Relaxed structures: Ni2SiO4

The amount of H in Ni2SiO4 was varied, by putting it in place of one O atom in cells of 56 and 14 atoms. In each cell the atoms and the lattice relaxed.

Ni2SiO4 (Fd-3m), spin-polarized, relaxed in WC (GPAW):
{"group": "Fd-3m", "origin": 2, "cell": {"a": 8.039}, "sites": [["Ni", "16c", 0, 0, 0], ["O", "32e", 0.005, 0.005, 0.745], ["Si", "8b", 0.125, 0.125, 0.625]]}

H substituting for O in Ni2SiO4 (Fd-3m), 3.12% H, spin-polarized, relaxed in HSE06 (our DFT code):
{"group": "R3m", "cell": {"a": 11.316, "c": 14.158}, "sites": [["H", "3a", 0, 0, 0.0881], ["Ni", "3a", 0, 0, 0.381], ["Ni", "9b", 0.0839, 0.1677, 0.5428], ["Ni", "9b", 0.1579, 0.079, 0.2166], ["Ni", "9b", 0.1685, 0.3369, 0.708], ["Ni", "18c", 0.0023, 0.2534, 0.8733], ["O", "3a", 0, 0, 0.6311], ["O", "9b", 0.0033, 0.5016, 0.6344], ["O", "9b", 0.0796, 0.1593, 0.7875], ["O", "9b", 0.0871, 0.1743, 0.2996], ["O", "9b", 0.1615, 0.0808, 0.9519], ["O", "9b", 0.1669, 0.3339, 0.452], ["O", "9b", 0.1787, 0.0894, 0.4586], ["O", "18c", 0.0061, 0.2458, 0.1247], ["O", "18c", 0.0866, 0.4119, 0.2945], ["Si", "3a", 0, 0, 0.7483], ["Si", "3a", 0, 0, 0.984], ["Si", "9b", 0.0042, 0.5021, 0.7509], ["Si", "9b", 0.1673, 0.3345, 0.3352]]}

H substituting for O in Ni2SiO4 (Fd-3m), 3.12% H, spin-polarized, relaxed in PBEsol (our DFT code):
{"group": "R3m", "cell": {"a": 11.273, "c": 14.073}, "sites": [["H", "3a", 0, 0, 0.0952], ["Ni", "3a", 0, 0, 0.381], ["Ni", "9b", 0.0838, 0.1676, 0.5426], ["Ni", "9b", 0.1572, 0.0786, 0.2146], ["Ni", "9b", 0.1683, 0.3366, 0.708], ["Ni", "18c", 0.0023, 0.2532, 0.8734], ["O", "3a", 0, 0, 0.63], ["O", "9b", 0.0026, 0.5013, 0.6329], ["O", "9b", 0.0803, 0.1607, 0.788], ["O", "9b", 0.0859, 0.1719, 0.2982], ["O", "9b", 0.1627, 0.0813, 0.9531], ["O", "9b", 0.1668, 0.3337, 0.4528], ["O", "9b", 0.1774, 0.0887, 0.4588], ["O", "18c", 0.0047, 0.2451, 0.125], ["O", "18c", 0.0858, 0.4124, 0.2939], ["Si", "3a", 0, 0, 0.7485], ["Si", "3a", 0, 0, 0.9872], ["Si", "9b", 0.0042, 0.5021, 0.7507], ["Si", "9b", 0.167, 0.334, 0.3348]]}

H substituting for O in Ni2SiO4 (Fd-3m), 3.12% H, spin-polarized, relaxed in r2SCAN (our DFT code):
{"group": "R3m", "cell": {"a": 11.307, "c": 14.136}, "sites": [["H", "3a", 0, 0, 0.09], ["Ni", "3a", 0, 0, 0.381], ["Ni", "9b", 0.0838, 0.1677, 0.5427], ["Ni", "9b", 0.1572, 0.0786, 0.2156], ["Ni", "9b", 0.1683, 0.3367, 0.708], ["Ni", "18c", 0.0024, 0.2534, 0.8734], ["O", "3a", 0, 0, 0.631], ["O", "9b", 0.003, 0.5015, 0.6341], ["O", "9b", 0.0797, 0.1595, 0.7877], ["O", "9b", 0.0869, 0.1737, 0.2992], ["O", "9b", 0.1616, 0.0808, 0.9525], ["O", "9b", 0.1669, 0.3339, 0.4521], ["O", "9b", 0.1785, 0.0892, 0.4586], ["O", "18c", 0.0059, 0.2458, 0.1247], ["O", "18c", 0.0864, 0.4119, 0.2944], ["Si", "3a", 0, 0, 0.7484], ["Si", "3a", 0, 0, 0.9851], ["Si", "9b", 0.0041, 0.5021, 0.7508], ["Si", "9b", 0.1671, 0.3343, 0.3351]]}

H substituting for O in Ni2SiO4 (Fd-3m), 12.5% H, spin-polarized, relaxed in HSE06 (our DFT code):
14
Lattice="4.1855 4.1855 0.2511 0.2511 4.1855 4.1855 3.9344 -3.9344 0" pbc="T T T"
Si 0.09 0.09 0.09
Ni 2.984 -0.951 1.063
O 5.083 -0.889 1.148
O 3.045 1.148 1.148
Ni 5.102 1.167 1.167
O 7.193 1.249 1.249
O 5.183 3.259 1.249
Si 2.134 2.134 2.134
O 3.079 3.079 3.079
Ni 5.248 3.235 3.235
Ni 3.235 5.248 3.235
O 5.183 1.249 3.259
O 5.334 5.334 3.296
H 7.61 3.675 3.675

H substituting for O in Ni2SiO4 (Fd-3m), 12.5% H, spin-polarized, relaxed in PBEsol (our DFT code):
14
Lattice="4.1633 4.1633 0.262 0.262 4.1633 4.1633 3.9013 -3.9013 0" pbc="T T T"
Si 0.08 0.08 0.08
Ni 2.979 -0.923 1.07
O 5.033 -0.864 1.131
O 3.038 1.131 1.131
Ni 5.075 1.174 1.174
O 7.134 1.269 1.269
O 5.17 3.233 1.269
Si 2.123 2.123 2.123
O 3.065 3.065 3.065
O 5.17 1.269 3.233
Ni 5.233 3.241 3.241
Ni 3.241 5.233 3.241
O 5.295 5.295 3.3
H 7.536 3.635 3.635

H substituting for O in Ni2SiO4 (Fd-3m), 12.5% H, spin-polarized, relaxed in r2SCAN (our DFT code):
14
Lattice="4.1744 4.1744 0.2474 0.2474 4.1744 4.1744 3.927 -3.927 0" pbc="T T T"
Si 0.085 0.085 0.085
Ni 2.982 -0.945 1.065
O 5.069 -0.888 1.142
O 3.039 1.142 1.142
Ni 5.091 1.164 1.164
O 7.172 1.244 1.244
O 5.171 3.245 1.244
Si 2.128 2.128 2.128
O 3.072 3.072 3.072
O 5.171 1.244 3.245
Ni 5.239 3.23 3.23
Ni 3.23 5.239 3.23
O 5.316 5.316 3.287
H 7.578 3.651 3.651

H substituting for O in Ni2SiO4 (Fd-3m), 12.5% H, spin-polarized, relaxed in WC (GPAW):
14
Lattice="4.1687 4.1687 0.2547 0.2547 4.1687 4.1687 3.914 -3.914 0" pbc="T T T"
Si 0.077 0.077 0.077
Ni 2.984 -0.93 1.072
O 5.044 -0.87 1.13
O 3.044 1.13 1.13
Ni 5.084 1.17 1.17
O 7.145 1.263 1.263
O 5.177 3.231 1.263
Si 2.126 2.126 2.126
O 3.074 3.074 3.074
O 5.177 1.263 3.231
Ni 5.241 3.239 3.239
Ni 3.239 5.241 3.239
O 5.298 5.298 3.299
H 7.545 3.631 3.631
